Relaxed structures: ZnGeO2

In ZnGeO2, every Zn atom was replaced by Mg, Cu or Pb. Each began in the structure of ZnGeO2, and the atoms and the lattice relaxed within its symmetry.

ZnGeO2 (Cmc21), unstable to distortion according to a learned potential, relaxed in PBE (VASP):
{"group": "Cmc2_1", "cell": {"a": 4.344, "b": 4.827, "c": 9.355}, "sites": [["Ge", "4a", 0, 0.309, 0.231], ["O", "4a", 0, 0.2277, 0.0371], ["O", "4a", 0, 0.3029, 0.7021], ["Zn", "4a", 0, 0.1838, 0.4882]]}

MgGeO2 (Cmc21), unstable to distortion according to a learned potential, relaxed in PBE (VASP):
{"group": "Cmc2_1", "cell": {"a": 4.313, "b": 4.602, "c": 9.982}, "sites": [["Ge", "4a", 0, 0.3239, 0.2267], ["Mg", "4a", 0, 0.1922, 0.5013], ["O", "4a", 0, 0.2641, 0.0319], ["O", "4a", 0, 0.2664, 0.6986]]}

CuGeO2 (Cmc21), relaxed in PBE (VASP):
{"group": "Cmc2_1", "cell": {"a": 3.957, "b": 5.385, "c": 9.242}, "sites": [["Cu", "4a", 0, 0.2834, 0.491], ["Ge", "4a", 0, 0.2861, 0.2305], ["O", "4a", 0, 0.233, 0.03], ["O", "4a", 0, 0.3464, 0.7071]]}

PbGeO2 (Cmc21), unstable to distortion according to a learned potential, relaxed in PBE (VASP):
{"group": "Cmc2_1", "cell": {"a": 4.957, "b": 5.133, "c": 10.981}, "sites": [["Ge", "4a", 0, 0.4764, 0.2216], ["O", "4a", 0, 0.1634, 0.6943], ["O", "4a", 0, 0.3921, 0.0527], ["Pb", "4a", 0, 0.0578, 0.4898]]}
